Relaxed structures: In2Ga3PSb4

Films of In2Ga3PSb4 with (11-20) faces were cut to different thicknesses. Each has the bulk's composition, and bare surfaces. Indices refer to the conventional cell of the ordered crystal (R3m). The in-plane lattice was held at the bulk's, and all atoms relaxed.

In2Ga3PSb4 (R3m), relaxed in r2SCAN:
{"group": "R3m", "cell": {"a": 4.366, "c": 53.743}, "sites": [["Ga", "3a", 0, 0, 0.3951], ["Ga", "3a", 0, 0, 0.6069], ["Ga", "3a", 0, 0, 0.9961], ["In", "3a", 0, 0, 0.2048], ["In", "3a", 0, 0, 0.7984], ["P", "3a", 0, 0, 0.651], ["Sb", "3a", 0, 0, 0.0457], ["Sb", "3a", 0, 0, 0.2572], ["Sb", "3a", 0, 0, 0.4443], ["Sb", "3a", 0, 0, 0.8506]]}

In2Ga3PSb4 (R3m), relaxed in PBEsol:
{"group": "R3m", "cell": {"a": 4.346, "c": 53.495}, "sites": [["Ga", "3a", 0, 0, 0.395], ["Ga", "3a", 0, 0, 0.6069], ["Ga", "3a", 0, 0, 0.9959], ["In", "3a", 0, 0, 0.2049], ["In", "3a", 0, 0, 0.7984], ["P", "3a", 0, 0, 0.6511], ["Sb", "3a", 0, 0, 0.0456], ["Sb", "3a", 0, 0, 0.2572], ["Sb", "3a", 0, 0, 0.4443], ["Sb", "3a", 0, 0, 0.8506]]}

The (11-20) surface of In2Ga3PSb4 (R3m), 4.3 Å film, relaxed in r2SCAN:
20
Lattice="18.0911 0 0 -1.0539 7.489 0 0 0 15.1733" pbc="T T F"
Sb 12.021 0.42 6.002
Sb 7.663 4.551 5.979
Sb 4.231 1.387 6.222
Sb 15.119 3.462 6.281
P 0.139 6.161 6.829
Ga 14.281 1.117 7.178
In 10.062 5.494 7.171
In 6.719 2.228 7.299
Ga 17.443 4.032 7.38
Ga 2.294 6.72 7.459
Ga 2.821 2.975 7.715
Ga 17.97 0.287 7.793
In 6.192 5.973 7.874
In 10.589 1.75 8.002
Ga 13.754 4.862 7.995
P 0.666 2.417 8.344
Sb 14.592 7.207 8.892
Sb 3.704 5.131 8.951
Sb 8.19 0.806 9.194
Sb 11.494 4.165 9.171

The (11-20) surface of In2Ga3PSb4 (R3m), 4.3 Å film, relaxed in PBEsol:
20
Lattice="18.007 -0.0001 0 -1.049 7.4546 0 0 0 15.1733" pbc="T T F"
Sb 11.97 0.409 6.004
Sb 7.634 4.523 5.985
Sb 4.215 1.389 6.215
Sb 15.053 3.429 6.264
P 0.137 6.137 6.788
Ga 14.213 1.105 7.199
In 10.004 5.479 7.197
In 6.68 2.226 7.319
Ga 17.363 4.013 7.379
Ga 2.283 6.698 7.459
Ga 2.807 2.971 7.714
Ga 17.887 0.286 7.795
In 6.156 5.954 7.855
In 10.529 1.751 7.976
Ga 13.689 4.832 7.974
P 0.662 2.41 8.385
Sb 14.529 7.156 8.909
Sb 3.691 5.116 8.959
Sb 8.159 0.796 9.188
Sb 11.446 4.137 9.169

The (11-20) surface of In2Ga3PSb4 (R3m), 6.5 Å film, relaxed in r2SCAN:
30
Lattice="18.0911 0 0 -1.0539 7.489 0 0 0 17.3466" pbc="T T F"
Sb 11.947 0.543 6.043
Sb 7.391 4.908 6.033
Sb 3.824 1.785 6.266
Sb 15.134 3.474 6.258
P -0.037 6.256 6.644
In 10.086 5.424 6.727
In 6.564 2.329 6.787
Ga 14.402 1.008 6.883
Ga 2.184 6.817 7.016
Ga -0.52 3.975 7.141
Sb 8.148 0.937 8.673
In 11.019 1.259 8.673
P 0.599 2.465 8.673
Ga 2.996 2.723 8.673
Sb 11.591 4.035 8.673
Ga 14.269 4.351 8.673
Sb 3.644 5.344 8.673
In 6.516 5.649 8.673
Sb 14.646 7.027 8.673
Ga -0.79 7.378 8.673
Ga -0.52 3.975 10.205
Ga 2.184 6.817 10.331
Ga 14.402 1.008 10.464
In 6.564 2.329 10.559
In 10.086 5.424 10.62
P -0.037 6.256 10.702
Sb 3.824 1.785 11.08
Sb 15.134 3.474 11.089
Sb 11.947 0.543 11.303
Sb 7.391 4.908 11.314

The (11-20) surface of In2Ga3PSb4 (R3m), 6.5 Å film, relaxed in PBEsol:
30
Lattice="18.007 -0.0001 0 -1.049 7.4546 0 0 0 17.3466" pbc="T T F"
Sb 7.362 4.895 6.047
Sb 11.884 0.547 6.051
Sb 3.804 1.793 6.271
Sb 15.058 3.458 6.252
P -0.055 6.237 6.637
In 6.531 2.329 6.816
In 10.043 5.405 6.759
Ga 14.332 1.002 6.902
Ga 2.168 6.797 7.033
Ga -0.523 3.96 7.155
Sb 8.115 0.918 8.673
In 10.975 1.227 8.673
P 0.591 2.445 8.673
Ga 2.983 2.7 8.673
Sb 11.556 3.997 8.673
Ga 14.234 4.303 8.673
Sb 3.627 5.314 8.673
In 6.488 5.602 8.673
Sb 14.587 6.98 8.673
Ga -0.772 7.348 8.673
Ga -0.523 3.96 10.192
Ga 2.168 6.797 10.313
Ga 14.332 1.002 10.444
In 6.531 2.329 10.531
In 10.043 5.405 10.587
P -0.055 6.237 10.709
Sb 3.804 1.793 11.075
Sb 15.058 3.458 11.095
Sb 11.884 0.547 11.296
Sb 7.362 4.895 11.3

The (11-20) surface of In2Ga3PSb4 (R3m), 8.7 Å film, relaxed in r2SCAN:
40
Lattice="18.0911 0 0 -1.0539 7.489 0 0 0 19.5199" pbc="T T F"
Sb 12.021 0.535 5.887
Sb 7.361 4.902 5.866
Sb 3.792 1.76 6.243
Sb 15.17 3.487 6.278
In 9.996 5.516 6.738
In 6.496 2.407 6.847
P -0.042 6.241 6.834
Ga 14.384 1.058 6.962
Ga 2.168 6.851 7.179
Ga 17.526 3.977 7.372
In 10.912 1.387 8.37
In 6.429 5.757 8.418
Ga 14.097 4.468 8.527
Ga 2.972 2.781 8.581
Sb 8.097 1.001 8.676
Sb 11.46 4.126 8.691
Ga -0.842 7.432 8.744
P 0.601 2.482 8.793
Sb 3.611 5.374 8.768
Sb 14.589 7.093 8.764
P 0.075 6.226 10.727
Sb 11.986 0.381 10.829
Sb 4.138 1.629 10.752
Sb 15.116 3.349 10.756
Ga -0.316 3.688 10.776
Sb 7.57 4.745 10.844
Ga 2.445 6.525 10.938
Ga 14.624 0.723 10.993
In 6.956 2.013 11.102
In 10.385 5.132 11.15
Ga 18.053 0.232 12.148
Ga 2.695 3.107 12.341
Ga 13.857 4.802 12.558
P 0.485 2.496 12.686
In 5.969 6.151 12.673
In 10.523 1.771 12.782
Sb 14.643 7.232 13.242
Sb 3.265 5.505 13.277
Sb 11.494 4.279 13.633
Sb 7.888 1.158 13.654

The (11-20) surface of In2Ga3PSb4 (R3m), 8.7 Å film, relaxed in PBEsol:
40
Lattice="18.007 -0.0001 0 -1.049 7.4546 0 0 0 19.5199" pbc="T T F"
Sb 11.966 0.532 5.89
Sb 7.328 4.881 5.875
Sb 3.78 1.757 6.247
Sb 15.096 3.47 6.274
In 9.938 5.504 6.779
P -0.053 6.214 6.841
In 6.464 2.409 6.89
Ga 14.31 1.056 6.992
Ga 2.157 6.829 7.21
Ga 17.434 3.956 7.4
In 10.865 1.377 8.361
In 6.404 5.726 8.415
Ga 14.033 4.44 8.518
Ga 2.965 2.762 8.58
Sb 8.066 0.993 8.695
Sb 11.403 4.106 8.711
P 0.602 2.458 8.804
Sb 3.603 5.344 8.785
Sb 14.523 7.055 8.784
Ga -0.832 7.403 8.759
Sb 4.127 1.617 10.735
Sb 15.047 3.328 10.736
P 0.078 6.185 10.716
Sb 11.928 0.379 10.809
Ga -0.308 3.675 10.761
Sb 7.542 4.72 10.825
Ga 2.44 6.49 10.94
Ga 14.557 0.713 11.002
In 6.928 1.999 11.105
In 10.341 5.105 11.159
Ga 17.959 0.228 12.12
Ga 2.681 3.101 12.31
Ga 13.786 4.783 12.528
In 5.94 6.136 12.63
In 10.463 1.777 12.741
P 0.471 2.486 12.679
Sb 14.571 7.198 13.246
Sb 3.256 5.484 13.273
Sb 7.853 1.154 13.644
Sb 11.441 4.259 13.63
